Computed properties of La2Y2SbBi3 (P4/mmm)

La2Y2SbBi3 was built from La4SbBi3 (Pm-3m; itself made from LaBi by substitution) by making a 1 + 1 superlattice of La and Y (110) planes.

Method
VASP relaxed the cell in PBE, with PBE PAW potentials (Y_sv, Sb, La, Bi_d), a 450 eV cutoff, Gaussian smearing of 0.02 eV. A copy was also relaxed with the machine-learned potential PET-OMAD-S+D3(BJ).

Computing times, on virtual CPUs of a shared server
Method | k-points | One run
PBE (VASP) | 4×4×4 | 2 min on 2 CPUs
PET-OMAD-S+D3(BJ) | n/a | under 1 s on 1 CPU
One run is the wall time to compute the 8-atom cell from scratch, at fixed geometry with those k-points, plus any analysis of its bands, orbitals and charges, which differs between methods.

Properties
Property | Method and value
Formation energy (eV/atom) | PBE gives −1.019, PET-OMAD-S+D3(BJ) gives −0.932
Volume per atom (Å³) | PBE gives 33.84, PET-OMAD-S+D3(BJ) gives 31.26
Bulk modulus (GPa) | PET-OMAD-S+D3(BJ) gives 50

It has no band gap in PBE.

Stability
At 0 K, PBE in the program Quantum ESPRESSO finds no imaginary vibration at the zone centre, though PET-OMAD-S+D3(BJ) finds it unstable, with imaginary vibration at the zone centre (down to 40i cm⁻¹).

Structure
The crystal is tetragonal (P4/mmm). Its primitive cell in fractional coordinates:
a, b, c = 6.476, 6.454, 6.476 Å; α, β, γ = 90°, 90°, 90°
Sb 0 0 0
Y 0 0 0.5
Y 0.5 0 0
La 0 0.5 0
La 0.5 0.5 0.5
Bi 0.5 0.5 0
Bi 0.5 0 0.5
Bi 0 0.5 0.5